In2AgSn (P4/mmm)

In2AgSn was modelled from In2CuSn (Cmmm; itself made from In by substitution) by replacing Cu by Ag.

Structure relaxed by PBE in the program Quantum ESPRESSO. Relaxed separately: the machine-learned potential PET-OMat-S.

Computing times, on virtual CPUs of a shared server
Method | k-points | One run
PBE (Quantum ESPRESSO) | 12×12×5 | 1.8 min on 6 CPUs
r2SCAN (VASP) | 12×12×5 | not given
PET-OMat-S | n/a | under 1 s on 1 CPU
One run is the wall time to compute the 4-atom cell from scratch, at fixed geometry with those k-points, plus any analysis of its bands, orbitals and charges, which differs between methods.

The density of states is a broadened average over interpolated bands, and can be 20% or more from the value at the Fermi level itself. The Fermi velocity is from interpolated bands, which at times puts it 10 to 20% too low.

The crystal is tetragonal (P4/mmm). Its primitive cell in fractional coordinates:
a, b, c = 3.312, 3.312, 8.766 Å; α, β, γ = 90°, 90°, 90°
Ag 0 0 0
In 0.5 0.5 0.7793
In 0.5 0.5 0.2207
Sn 0 0 0.5

Formation energy (eV/atom): PBE gives 0.023, PET-OMat-S gives 0.013
Volume per atom (Å³): PBE gives 24.04, PET-OMat-S gives 24.84
Bulk modulus (GPa): PET-OMat-S gives 46
Density of states at E_F (states/eV per atom): PBE gives 0.43
Mean Fermi velocity (10⁵ m/s): PBE gives 8.0

It has no band gap in PBE.

At 0 K, PET-OMat-S finds a vibration that is very soft or unstable. In PBE it is unstable against its elements.